Relaxed structures: LiF

Hydrostatic pressure was applied to LiF. The atoms and the lattice relaxed at each pressure.

LiF (Fm-3m), relaxed in rSCAN (VASP):
{"group": "Fm-3m", "cell": {"a": 3.964}, "sites": [["F", "4b", 0, 0, 0.5], ["Li", "4a", 0, 0, 0]]}

LiF (Fm-3m), at 2.5 GPa, relaxed in r2SCAN (VASP):
{"group": "Fm-3m", "cell": {"a": 3.942}, "sites": [["F", "4b", 0, 0, 0.5], ["Li", "4a", 0, 0, 0]]}

LiF (Fm-3m), at 2.5 GPa, relaxed in WC (GPAW):
{"group": "Fm-3m", "cell": {"a": 4.011}, "sites": [["F", "4b", 0, 0, 0.5], ["Li", "4a", 0, 0, 0]]}

LiF (Fm-3m), at 2.5 GPa, relaxed in rSCAN (VASP):
{"group": "Fm-3m", "cell": {"a": 3.926}, "sites": [["F", "4b", 0, 0, 0.5], ["Li", "4a", 0, 0, 0]]}

LiF (Fm-3m), at 2.5 GPa, relaxed in PBE (SIESTA):
{"group": "Fm-3m", "cell": {"a": 4.046}, "sites": [["F", "4b", 0, 0, 0.5], ["Li", "4a", 0, 0, 0]]}

LiF (Fm-3m), at 5 GPa, relaxed in r2SCAN (VASP):
{"group": "Fm-3m", "cell": {"a": 3.907}, "sites": [["F", "4b", 0, 0, 0.5], ["Li", "4a", 0, 0, 0]]}

LiF (Fm-3m), at 5 GPa, relaxed in WC (GPAW):
{"group": "Fm-3m", "cell": {"a": 3.974}, "sites": [["F", "4b", 0, 0, 0.5], ["Li", "4a", 0, 0, 0]]}

LiF (Fm-3m), at 5 GPa, relaxed in rSCAN (VASP):
{"group": "Fm-3m", "cell": {"a": 3.893}, "sites": [["F", "4b", 0, 0, 0.5], ["Li", "4a", 0, 0, 0]]}

LiF (Fm-3m), at 5 GPa, relaxed in PBE (SIESTA):
{"group": "Fm-3m", "cell": {"a": 3.999}, "sites": [["F", "4b", 0, 0, 0.5], ["Li", "4a", 0, 0, 0]]}

LiF (Fm-3m), at 7.5 GPa, relaxed in r2SCAN (VASP):
{"group": "Fm-3m", "cell": {"a": 3.876}, "sites": [["F", "4b", 0, 0, 0.5], ["Li", "4a", 0, 0, 0]]}

LiF (Fm-3m), at 7.5 GPa, relaxed in WC (GPAW):
{"group": "Fm-3m", "cell": {"a": 3.94}, "sites": [["F", "4b", 0, 0, 0.5], ["Li", "4a", 0, 0, 0]]}

LiF (Fm-3m), at 7.5 GPa, relaxed in rSCAN (VASP):
{"group": "Fm-3m", "cell": {"a": 3.862}, "sites": [["F", "4b", 0, 0, 0.5], ["Li", "4a", 0, 0, 0]]}

LiF (Fm-3m), at 7.5 GPa, relaxed in PBE (SIESTA):
{"group": "Fm-3m", "cell": {"a": 3.963}, "sites": [["F", "4b", 0, 0, 0.5], ["Li", "4a", 0, 0, 0]]}

LiF (Fm-3m), at 10 GPa, relaxed in r2SCAN (VASP):
{"group": "Fm-3m", "cell": {"a": 3.848}, "sites": [["F", "4b", 0, 0, 0.5], ["Li", "4a", 0, 0, 0]]}

LiF (Fm-3m), at 10 GPa, relaxed in WC (GPAW):
{"group": "Fm-3m", "cell": {"a": 3.91}, "sites": [["F", "4b", 0, 0, 0.5], ["Li", "4a", 0, 0, 0]]}

LiF (Fm-3m), at 10 GPa, relaxed in rSCAN (VASP):
{"group": "Fm-3m", "cell": {"a": 3.833}, "sites": [["F", "4b", 0, 0, 0.5], ["Li", "4a", 0, 0, 0]]}

LiF (Fm-3m), at 10 GPa, relaxed in PBE (SIESTA):
{"group": "Fm-3m", "cell": {"a": 3.93}, "sites": [["F", "4b", 0, 0, 0.5], ["Li", "4a", 0, 0, 0]]}
